Crystal record: Cs2Mg3Zr2S8 (P-1)

This crystal was built from Cs2Hg3Sn2S8 (P-1) by replacing Sn by Zr, then replacing Hg by Mg.

r2SCAN: meta-GGA DFT (our DFT code), gave the structure
HSE06: hybrid DFT (our DFT code), at the r2SCAN geometry
PBEsol: plane-wave DFT (our DFT code), relaxed for itself

Computing times, on virtual CPUs of a shared Intel Xeon server
Method | k-points | One run
r2SCAN (our DFT code) | 4×4×3 | 5.5 min on 2 CPUs
PBEsol (our DFT code) | 4×4×3 | 2.6 min on 1 CPU
r2SCAN+rVV10 (our DFT code) | 4×4×3 | 2.3 min on 1 CPU
HSE06 (our DFT code) | 2×2×2 | 3.1 min on 1 CPU
DD-PBE0 (VASP) | 2×2×2 | not given
One run is the wall time to compute the 15-atom cell from scratch, at fixed geometry with those k-points, plus any analysis of its bands, orbitals and charges, which differs between methods. One run of DD-PBE0 (VASP) leaves out the run for its permittivity.

An atom moved by 1.5 Å as the cell relaxed, so its bonds may not be those that it was built with. The cell's proportions changed by 66% as it relaxed. The formation energy's elemental references include the S8 molecule.

The crystal is triclinic, P-1 (No. 2), with a = 6.648 Å, b = 7.968 Å, c = 8.941 Å, α = 112.8°, β = 98.0°, γ = 99.1°. Its sites are S 2i (0.051, 0.917, 0.244), 2i (0.496, 0.655, 0.206), 2i (0.370, 0.169, 0.096), 2i (0.935, 0.406, 0.147); Zr 2i (0.784, 0.635, 0.048); Cs 2i (0.763, 0.243, 0.461); Mg 1a (0, 0, 0), 2i (0.353, 0.842, 0.076).

At 0 K, r2SCAN finds it unstable, with imaginary vibration at the zone centre (down to 41i cm⁻¹).

Band gap (eV): r2SCAN gives 2.34, HSE06 gives 2.93, PBEsol gives 1.90
Formation energy (eV/atom): r2SCAN gives −1.676, PBEsol gives −1.459
Volume per atom (Å³): r2SCAN gives 28.03, PBEsol gives 26.99
Bulk modulus (GPa): PBEsol gives 24
Mean electronic permittivity: r2SCAN gives 4.58, PBEsol gives 5.33
Shear modulus (GPa): PBEsol gives 14

In r2SCAN the valence edge is mainly S p; the conduction edge is mainly Zr d.